Relaxed structures: Ca6ZnAl

One point defect at a time was put into Ca6ZnAl: Zn vacancy; Ca-on-Zn antisite; Zn interstitial. The perfect cell has 32 atoms. Its lattice was held, and the atoms relaxed.

A neutral Zn vacancy in Ca6ZnAl (C2/m), 32-atom cell, relaxed in r2SCAN:
{"group": "C2/m", "cell": {"a": 15.09, "b": 15.09, "c": 10.238, "beta": 111.62}, "sites": [["Al", "4g", 0, 0.2495, 0], ["Al", "4i", 0.2489, 0, 0.9988], ["Ca", "4i", 0.1263, 0.5, 0.5021], ["Ca", "4i", 0.1264, 0, 0.5077], ["Ca", "8j", 0.0779, 0.3755, 0.8123], ["Ca", "8j", 0.0795, 0.1268, 0.8127], ["Ca", "8j", 0.1243, 0.2493, 0.4963], ["Ca", "8j", 0.1711, 0.3751, 0.1866], ["Ca", "8j", 0.174, 0.1265, 0.1888], ["Zn", "2b", 0, 0.5, 0], ["Zn", "4e", 0.25, 0.25, 0]]}

A neutral Zn vacancy in Ca6ZnAl (C2/m), 32-atom cell, relaxed in PBEsol:
{"group": "C2/m", "cell": {"a": 14.907, "b": 14.907, "c": 10.018, "beta": 111.84}, "sites": [["Al", "4g", 0, 0.2508, 0], ["Al", "4i", 0.2498, 0, 0.998], ["Ca", "4i", 0.1262, 0.5, 0.5029], ["Ca", "4i", 0.1266, 0, 0.5082], ["Ca", "8j", 0.0775, 0.3755, 0.8099], ["Ca", "8j", 0.0784, 0.1263, 0.8108], ["Ca", "8j", 0.1242, 0.2495, 0.4961], ["Ca", "8j", 0.1719, 0.375, 0.1894], ["Ca", "8j", 0.1739, 0.1259, 0.1904], ["Zn", "2b", 0, 0.5, 0], ["Zn", "4e", 0.25, 0.25, 0]]}

A neutral Ca-on-Zn antisite in Ca6ZnAl (C2/m), 32-atom cell, relaxed in r2SCAN:
{"group": "C2/m", "cell": {"a": 15.09, "b": 15.09, "c": 10.238, "beta": 111.62}, "sites": [["Al", "4g", 0, 0.2398, 0], ["Al", "4i", 0.2399, 0, 0.997], ["Ca", "2a", 0, 0, 0], ["Ca", "4i", 0.1234, 0.5, 0.5007], ["Ca", "4i", 0.1237, 0, 0.4888], ["Ca", "8j", 0.078, 0.3773, 0.8177], ["Ca", "8j", 0.0852, 0.1348, 0.7961], ["Ca", "8j", 0.1226, 0.2516, 0.4902], ["Ca", "8j", 0.1699, 0.3772, 0.1865], ["Ca", "8j", 0.1863, 0.1346, 0.2], ["Zn", "2b", 0, 0.5, 0], ["Zn", "4e", 0.25, 0.25, 0]]}

A neutral Ca-on-Zn antisite in Ca6ZnAl (C2/m), 32-atom cell, relaxed in PBEsol:
{"group": "C2/m", "cell": {"a": 14.907, "b": 14.907, "c": 10.018, "beta": 111.84}, "sites": [["Al", "4g", 0, 0.2404, 0], ["Al", "4i", 0.2407, 0, 0.9972], ["Ca", "2a", 0, 0, 0], ["Ca", "4i", 0.1235, 0.5, 0.5014], ["Ca", "4i", 0.1243, 0, 0.4901], ["Ca", "8j", 0.0775, 0.3772, 0.8152], ["Ca", "8j", 0.0845, 0.1345, 0.7943], ["Ca", "8j", 0.1224, 0.2518, 0.4896], ["Ca", "8j", 0.1705, 0.3771, 0.1887], ["Ca", "8j", 0.1865, 0.1343, 0.2021], ["Zn", "2b", 0, 0.5, 0], ["Zn", "4e", 0.25, 0.25, 0]]}

A neutral Zn interstitial in Ca6ZnAl (C2/m), 32-atom cell, relaxed in r2SCAN:
33
Lattice="-2.6676 2.6676 -9.5171 10.6704 0 0 0 -10.6704 0" pbc="T T T"
Al 5.327 -5.334 -9.499
Zn 8 -2.655 -9.489
Ca 0.001 -8.004 -7.768
Ca 5.33 -8.006 -7.768
Ca 0.004 -2.663 -7.779
Ca 5.328 -2.663 -7.754
Ca 2.655 -5.353 -7.704
Ca 8.018 -5.35 -7.724
Ca 2.655 0.014 -7.719
Ca 8.019 0.013 -7.707
Zn 0.001 -8.001 -4.759
Ca 5.338 -5.276 -4.799
Ca -0.005 -5.15 -4.803
Ca 0.007 -0.183 -4.785
Ca 5.332 -0.057 -4.787
Ca 2.853 -8.008 -4.714
Ca 7.82 -7.996 -4.731
Ca 2.727 -2.665 -4.718
Ca 7.946 -2.671 -4.731
Ca 2.65 -5.348 -1.813
Ca 8.017 -5.348 -1.798
Ca 5.34 -2.674 -1.764
Ca 2.653 0.015 -1.793
Ca 8.016 0.016 -1.81
Ca -0.001 -8.001 -1.749
Ca 5.34 -7.999 -1.738
Ca -0.003 -2.673 -1.749
Al 2.684 -7.987 0
Zn 5.327 -5.343 0
Al 2.669 -2.676 -0.018
Al 8.009 -2.662 0
Zn 5.348 -0.003 -0.028
Zn 10.647 -0.023 0

A neutral Zn interstitial in Ca6ZnAl (C2/m), 32-atom cell, relaxed in PBEsol:
33
Lattice="-2.6352 2.6352 -9.2991 10.5409 0 0 0 -10.5409 0" pbc="T T T"
Al 5.258 -5.271 -9.268
Zn 7.904 -2.616 -9.263
Ca 0.003 -7.909 -7.599
Ca 5.266 -7.911 -7.565
Ca 0.005 -2.629 -7.582
Ca 5.264 -2.629 -7.552
Ca 2.62 -5.291 -7.499
Ca 7.923 -5.288 -7.511
Ca 2.619 0.016 -7.523
Ca 7.924 0.016 -7.508
Ca 5.274 -5.212 -4.695
Ca -0.006 -5.08 -4.701
Ca 0.005 -0.187 -4.687
Ca 5.269 -0.058 -4.685
Zn 0.002 -7.903 -4.649
Ca 2.826 -7.912 -4.598
Ca 7.718 -7.901 -4.61
Ca 2.694 -2.632 -4.603
Ca 7.848 -2.636 -4.614
Ca 2.614 -5.286 -1.8
Ca 7.922 -5.286 -1.776
Ca 2.618 0.018 -1.787
Ca 7.921 0.018 -1.791
Ca -0.003 -7.903 -1.7
Ca 5.276 -7.901 -1.718
Ca -0.006 -2.64 -1.734
Ca 5.277 -2.642 -1.747
Al 2.654 -7.887 0
Zn 5.263 -5.279 0
Al 2.634 -2.647 -0.033
Al 7.911 -2.629 0
Zn 5.291 -0.003 -0.036
Zn 10.515 -0.026 0
